Trigonal WNbAlC from first principles

WNbAlC was built from TiNbAlC (P-3m1) by replacing Ti by W.

ABINIT relaxed the cell in PBEsol, with JTH v2.0 PAW datasets, a 19 Ha cutoff and 0.1 eV Gaussian smearing. A copy was also relaxed with the machine-learned potential PET-OMat-S.

Computing times, on virtual CPUs of a shared server
Method | k-points | One run
PBEsol (ABINIT) | 13×13×3 | 2.2 min on 6 CPUs
LAK (VASP) | 13×13×3 | not given
PET-OMat-S | n/a | 1.2 s on 1 CPU
One run is the wall time to compute the 8-atom cell from scratch, at fixed geometry with those k-points, plus any analysis of its bands, orbitals and charges, which differs between methods.

The density of states is a broadened average over interpolated bands, and can be 20% or more from the value at the Fermi level itself. The formation energy's elemental references include diamond-cubic C.

data_WNbAlC
_symmetry_space_group_name_H-M 'P-3m1'
_symmetry_Int_Tables_number 164
_cell_length_a 3.046
_cell_length_b 3.046
_cell_length_c 13.62
_cell_angle_alpha 90
_cell_angle_beta 90
_cell_angle_gamma 120
loop_
_atom_site_label
_atom_site_fract_x
_atom_site_fract_y
_atom_site_fract_z
C1 0 0 0.5
C2 0 0 0
Al1 0.6667 0.3333 0.2435
W1 0.3333 0.6667 0.0873
Nb1 0.3333 0.6667 0.4083

Formation energy (eV/atom): PBEsol gives −0.310, PET-OMat-S gives −0.275
Volume per atom (Å³): PBEsol gives 13.68, PET-OMat-S gives 14.18
Bulk modulus (GPa): PET-OMat-S gives 182
Density of states at E_F (states/eV per atom): PBEsol gives 0.41

It has no band gap in PBEsol, and the states at the Fermi level are mainly W d and Nb d.

At 0 K, PET-OMat-S finds no imaginary vibration in a supercell of 32 atoms.